Relaxed structures: CuSn2

Films of CuSn2 with (100) faces were cut to different thicknesses. Each has the bulk's composition, and bare surfaces. The in-plane lattice was held at the bulk's, and all atoms relaxed.

CuSn2 (Pnma), relaxed in r2SCAN:
{"group": "Pnma", "cell": {"a": 5.357, "b": 4.101, "c": 11.688}, "sites": [["Cu", "4c", 0.13, 0.25, 0.9721], ["Sn", "4c", 0.1127, 0.75, 0.8154], ["Sn", "4c", 0.1222, 0.25, 0.5916]]}

CuSn2 (Pnma), relaxed in PBEsol:
{"group": "Pnma", "cell": {"a": 5.333, "b": 4.008, "c": 11.723}, "sites": [["Cu", "4c", 0.1338, 0.25, 0.9744], ["Sn", "4c", 0.1222, 0.25, 0.5952], ["Sn", "4c", 0.1229, 0.75, 0.8169]]}

The (100) surface of CuSn2 (Pnma), 5.3 Å film, relaxed in r2SCAN:
12
Lattice="4.1008 0 0 0 11.6882 0 0 0 17.0296" pbc="T T F"
Sn 3.076 1.503 6.956
Sn 1.025 7.349 6.957
Sn 1.025 3.983 7.351
Sn 3.076 9.828 7.35
Cu 3.076 5.706 7.755
Cu 1.025 11.55 7.755
Cu 3.076 0.138 9.274
Cu 1.025 5.982 9.275
Sn 1.025 1.861 9.679
Sn 3.076 7.705 9.678
Sn 3.076 4.339 10.072
Sn 1.025 10.186 10.074

The (100) surface of CuSn2 (Pnma), 5.3 Å film, relaxed in PBEsol:
12
Lattice="4.0083 0 0 0 11.7231 0 0 0 17.0296" pbc="T T F"
Sn 3.006 1.63 7.07
Sn 1.002 7.494 7.075
Sn 1.002 4.049 7.266
Sn 3.006 9.913 7.265
Cu 3.006 5.801 7.73
Cu 1.002 11.662 7.73
Cu 3.006 0.061 9.299
Cu 1.002 5.923 9.3
Sn 1.002 1.81 9.765
Sn 3.006 7.674 9.764
Sn 3.006 4.229 9.955
Sn 1.002 10.093 9.96

The (100) surface of CuSn2 (Pnma), 8.0 Å film, relaxed in r2SCAN:
18
Lattice="4.1008 0 0 0 11.6882 0 0 0 19.696" pbc="T T F"
Sn 3.076 9.48 6.498
Sn 1.025 6.894 6.626
Cu 1.025 11.126 6.829
Sn 3.076 0.947 7.705
Sn 1.025 3.839 7.787
Cu 3.076 5.626 7.871
Sn 3.076 8.077 9.161
Cu 1.025 6.335 9.33
Sn 1.025 10.633 9.354
Sn 3.076 4.789 10.342
Cu 3.076 0.491 10.366
Sn 1.025 2.233 10.535
Cu 1.025 11.471 11.825
Sn 3.076 9.684 11.909
Sn 1.025 6.791 11.991
Cu 3.076 5.282 12.867
Sn 3.076 1.05 13.07
Sn 1.025 3.636 13.198

The (100) surface of CuSn2 (Pnma), 8.0 Å film, relaxed in PBEsol:
18
Lattice="4.0083 0 0 0 11.7231 0 0 0 19.696" pbc="T T F"
Sn 3.006 9.526 6.594
Sn 1.002 6.977 6.658
Cu 1.002 11.235 6.861
Sn 1.002 3.832 7.745
Sn 3.006 1.028 7.756
Cu 3.006 5.633 7.863
Sn 3.006 8.046 9.235
Cu 1.002 6.282 9.326
Sn 1.002 10.588 9.356
Sn 3.006 4.726 10.34
Cu 3.006 0.421 10.37
Sn 1.002 2.184 10.461
Cu 1.002 11.495 11.833
Sn 1.002 6.89 11.94
Sn 3.006 9.693 11.951
Cu 3.006 5.373 12.836
Sn 3.006 1.115 13.038
Sn 1.002 3.664 13.102

The (100) surface of CuSn2 (Pnma), 10.7 Å film, relaxed in r2SCAN:
24
Lattice="4.1008 0 0 0 11.6882 0 0 0 22.3625" pbc="T T F"
Sn 3.076 9.382 6.214
Sn 1.025 6.728 6.601
Cu 1.025 10.965 6.799
Sn 3.076 0.785 7.723
Sn 1.025 3.752 7.766
Cu 3.076 5.447 7.977
Sn 3.076 8.001 8.911
Cu 1.025 6.213 9.311
Sn 1.025 10.507 9.353
Cu 3.076 0.33 10.408
Sn 1.025 2.121 10.44
Sn 3.076 4.722 10.522
Sn 1.025 6.966 11.841
Sn 3.076 9.568 11.923
Cu 1.025 11.358 11.954
Sn 3.076 1.182 13.009
Cu 3.076 5.475 13.051
Sn 1.025 3.687 13.451
Cu 1.025 6.242 14.386
Sn 3.076 7.937 14.597
Sn 1.025 10.903 14.64
Cu 3.076 0.724 15.564
Sn 3.076 4.96 15.761
Sn 1.025 2.306 16.149

The (100) surface of CuSn2 (Pnma), 10.7 Å film, relaxed in PBEsol:
24
Lattice="4.0083 0 0 0 11.7231 0 0 0 22.3625" pbc="T T F"
Sn 3.006 9.374 6.331
Sn 1.002 6.789 6.636
Cu 1.002 11.027 6.826
Sn 1.002 3.72 7.727
Sn 3.006 0.83 7.767
Cu 3.006 5.439 7.96
Sn 3.006 7.967 9.023
Cu 1.002 6.152 9.319
Sn 1.002 10.472 9.358
Cu 3.006 0.282 10.419
Sn 1.002 2.1 10.379
Sn 3.006 4.687 10.543
Sn 1.002 7.036 11.82
Cu 1.002 11.441 11.943
Sn 3.006 9.623 11.983
Sn 3.006 1.251 13.004
Cu 3.006 5.571 13.043
Sn 1.002 3.756 13.34
Cu 1.002 6.284 14.403
Sn 3.006 8.004 14.635
Sn 1.002 10.893 14.596
Cu 3.006 0.696 15.536
Sn 3.006 4.934 15.727
Sn 1.002 2.349 16.032
